YRe2Ga2C (P4/mmm)

This crystal was modelled from YMn2Ga2C (P4/mmm) by replacing Mn by Re.

Method
r2SCAN: meta-GGA DFT (our DFT code), gave the structure
HSE06: hybrid DFT (our DFT code), relaxed for itself
PBEsol: plane-wave DFT (our DFT code), relaxed for itself
MACE-MPA-0: machine-learned potential, relaxed for itself

Computing times, on virtual CPUs of a shared AMD EPYC server
Method | k-points | One run
r2SCAN (our DFT code) | 11×11×8 | 52 s on 1 CPU
PBEsol (our DFT code) | 11×11×8 | 38 s on 1 CPU
r2SCAN+rVV10 (our DFT code) | 11×11×8 | 2.1 min on 2 CPUs
SCAN+rVV10 (VASP) | 11×11×8 | not given
HSE06 (our DFT code) | 9×9×7 | 41 s on 6 CPUs
HISS (our DFT code) | 9×9×7 | 52 s on 6 CPUs
MACE-MPA-0 | n/a | under 1 s on 1 CPU
One run is the wall time to compute the 6-atom cell from scratch, at fixed geometry with those k-points, plus any analysis of its bands, orbitals and charges, which differs between methods.

The formation energy's elemental references include diamond-cubic C. HSE06 tends to make a metal's bands too wide and its moments too large, so a GGA is often nearer to measurement. The density of states is a broadened average over interpolated bands, and can be 20% or more from the value at the Fermi level itself.

Properties
Property | r2SCAN | HSE06 | PBEsol | MACE-MPA-0
Formation energy (eV/atom) | −0.339 | −0.326 | −0.296 | −0.339
Volume per atom (Å³) | 15.67 | 15.60 | 15.43 | 15.44
Bulk modulus (GPa) | n/a | 193 | 192 | 184
Density of states at E_F (states/eV per atom) | 0.42 | 0.35 | 0.44 | n/a
Shear modulus (GPa) | n/a | 92 | 96 | 72
Debye temperature from elasticity (K) | n/a | 388 | 394 | 342
Highest phonon at Γ (cm⁻¹) | 570 | 580 | 610 | 465

It has no band gap in r2SCAN, and the states at the Fermi level are mainly Re d. It has none in HSE06 or HISS either.

Stability
At 0 K, r2SCAN finds no imaginary vibration at the zone centre, though the hybrid HISS in our DFT code finds it unstable against strain.

Structure
Tetragonal, P4/mmm (No. 123), with a = 4.131 Å, c = 5.511 Å
C 1b (0, 0, 1/2)
Re 2e (0, 1/2, 1/2)
Ga 2h (1/2, 1/2, 0.217)
Y 1a (0, 0, 0)